Relaxed structures: PdNi4

The outermost plane of Pd on both faces of a (110) film of PdNi4 was replaced by Fe, Pt or Au. The film has 25 atoms in its cell. They relaxed, at the in-plane lattice that an earlier step gave it.

A (110) film of PdNi4, about 9 Å thick ({100} on the underlying cubic axes), spin-polarized, relaxed in PBEsol:
25
Lattice="3.6153 0 0 -1.8077 8.656 0 0 0 20.218" pbc="T T F"
Pd 1.808 0 6.286
Ni 0 1.927 6.593
Ni 1.808 6.729 6.593
Ni 1.808 3.53 6.674
Ni 0 5.126 6.674
Pd 0 0 8.203
Ni 1.808 1.822 8.276
Ni 0 6.834 8.276
Ni 0 3.485 8.379
Ni 1.808 5.171 8.379
Pd 1.808 0 10.109
Ni 0 1.817 10.109
Ni 1.808 3.461 10.109
Ni 0 5.195 10.109
Ni 1.808 6.839 10.109
Ni 0 3.485 11.839
Ni 1.808 5.171 11.839
Ni 1.808 1.822 11.942
Ni 0 6.834 11.942
Pd 0 0 12.015
Ni 1.808 3.53 13.544
Ni 0 5.126 13.544
Ni 0 1.927 13.625
Ni 1.808 6.729 13.625
Pd 1.808 0 13.932

A (110) film of PdNi4, about 9 Å thick ({100} on the underlying cubic axes), with Fe for the outermost Pd, spin-polarized, relaxed in PBEsol:
25
Lattice="3.6153 0 0 -1.8077 8.656 0 0 0 20.6466" pbc="T T F"
Fe 1.808 0 6.697
Ni 0 1.89 6.81
Ni 1.808 6.766 6.81
Ni 1.808 3.529 6.875
Ni 0 5.127 6.875
Pd 0 0 8.399
Ni 1.808 1.819 8.475
Ni 0 6.837 8.475
Ni 0 3.488 8.588
Ni 1.808 5.168 8.588
Pd 1.808 0 10.323
Ni 0 1.817 10.323
Ni 1.808 3.466 10.323
Ni 0 5.19 10.323
Ni 1.808 6.839 10.323
Ni 0 3.488 12.059
Ni 1.808 5.168 12.059
Pd 0 0 12.248
Ni 1.808 1.819 12.172
Ni 0 6.837 12.172
Ni 0 1.89 13.837
Ni 1.808 3.529 13.772
Ni 0 5.127 13.772
Ni 1.808 6.766 13.837
Fe 1.808 0 13.95

A (110) film of PdNi4, about 9 Å thick ({100} on the underlying cubic axes), with Pt for the outermost Pd, spin-polarized, relaxed in PBEsol:
25
Lattice="3.6153 0 0 -1.8077 8.656 0 0 0 20.6466" pbc="T T F"
Pt 1.808 0 6.57
Ni 0 1.879 6.777
Ni 1.808 6.777 6.777
Ni 1.808 3.521 6.861
Ni 0 5.135 6.861
Pd 0 0 8.46
Ni 1.808 1.834 8.487
Ni 0 6.822 8.487
Ni 0 3.487 8.56
Ni 1.808 5.169 8.56
Pd 1.808 0 10.323
Ni 0 1.843 10.323
Ni 1.808 3.473 10.323
Ni 0 5.183 10.323
Ni 1.808 6.813 10.323
Ni 0 3.487 12.087
Ni 1.808 5.169 12.087
Pd 0 0 12.186
Ni 1.808 1.834 12.159
Ni 0 6.822 12.159
Ni 1.808 3.521 13.786
Ni 0 5.135 13.786
Ni 0 1.879 13.869
Ni 1.808 6.777 13.869
Pt 1.808 0 14.077

A (110) film of PdNi4, about 9 Å thick ({100} on the underlying cubic axes), with Au for the outermost Pd, spin-polarized, relaxed in PBEsol:
25
Lattice="3.6153 0 0 -1.8077 8.656 0 0 0 20.6466" pbc="T T F"
Au 1.808 0 6.405
Ni 0 1.945 6.79
Ni 1.808 6.711 6.79
Ni 1.808 3.542 6.893
Ni 0 5.114 6.893
Pd 0 0 8.409
Ni 1.808 1.833 8.497
Ni 0 6.823 8.497
Ni 0 3.485 8.6
Ni 1.808 5.171 8.6
Pd 1.808 0 10.323
Ni 0 1.813 10.323
Ni 1.808 3.461 10.323
Ni 0 5.195 10.323
Ni 1.808 6.843 10.323
Ni 0 3.485 12.046
Ni 1.808 5.171 12.046
Ni 1.808 1.833 12.15
Ni 0 6.823 12.15
Pd 0 0 12.237
Ni 1.808 3.542 13.753
Ni 0 5.114 13.753
Ni 0 1.945 13.857
Ni 1.808 6.711 13.857
Au 1.808 0 14.241
